Crystal record: Zr3TaCr2 (Fd-3m)

The starting structure is that of Zr2Fe (Fd-3m), with Fe replaced by Cr, and the Zr on one of its sites replaced by Ta.

Method
VASP relaxed the atoms and the lattice in PBE, with PBE PAW potentials (Cr_pv, Zr_sv, Ta_pv), a 520 eV cutoff, Gaussian smearing of 0.1 eV and 4×4×4 k-points along the computed cell's own vectors. The spins are collinear and spin–orbit coupling is left out, so no moment has an orbital part. An atom's moment is the part within a sphere round it, so the atoms' moments needn't add up to the cell's.

Computing times, on virtual CPUs of a shared server
Method | k-points | Work | Runs | Total CPU time
PBE (VASP) | 4×4×4 | 1 cell of 24 atoms, relaxed | 5 | 4.1 h
A total includes any relaxation, mostly from another method's geometry, and further runs for band edges, spin states, other properties or references, whose cells and meshes can differ.

The PBE formation energy is against the pure elements, each relaxed by the same method, and has no fitted corrections. In a test on known compounds, such values lay typically 0.05 eV per atom from measured enthalpies, and over 0.18 in one case of ten.

Structure
The crystal is cubic (Fd-3m). Its 24-atom cell in extended XYZ format, in Å:
24
Lattice="0 6.0531 6.0531 6.0531 0 6.0531 6.0531 6.0531 0" pbc="T T T"
Cr 11.123 7.036 7.036
Cr 7.036 11.123 7.036
Cr 7.036 7.036 11.123
Cr 11.123 11.123 11.123
Cr 4.009 2.044 2.044
Cr 2.044 4.009 2.044
Cr 2.044 2.044 4.009
Cr 4.009 4.009 4.009
Zr 6.053 6.053 3.725
Zr 6.053 6.053 8.381
Zr 6.053 3.725 6.053
Zr 6.053 8.381 6.053
Zr 3.725 6.053 6.053
Zr 8.381 6.053 6.053
Zr 9.08 9.08 11.407
Zr 9.08 9.08 6.752
Zr 9.08 11.407 9.08
Zr 9.08 6.752 9.08
Zr 11.407 9.08 9.08
Zr 6.752 9.08 9.08
Ta 1.513 4.54 4.54
Ta 4.54 1.513 4.54
Ta 4.54 4.54 1.513
Ta 1.513 1.513 1.513

Spin moments in μB, in the same order of atoms:
PBE: 0.00 0.00 0.00 0.00 0.00 0.00 0.00 0.00 0.00 0.00 0.00 0.00 0.00 0.00 0.00 0.00 0.00 0.00 0.00 0.00 0.00 0.00 0.00 0.00

Results
Property | Method and value
Net spin moment of the 24-atom cell | PBE gives 0.00 μB
Formation energy | PBE gives 0.024 eV/atom
Volume | PBE gives 18.48 Å³ per atom

In PBE the state given has no atom with a moment of 0.1 μB or more, and no gap or one of under 0.1 eV. Its spins started with sizes of 3 μB on Cr. The crystal was first relaxed from a start with parallel spins, and two other patterns of signs were then tried at that geometry. Both ended with much the same moments as the first. An order that wasn't tried may lie lower. The relaxation kept the symmetry of the atoms and their starting spins. Any distortions of under 0.02 Å were then averaged out.

As the formation energy is positive, the crystal is unstable against its elements in this method.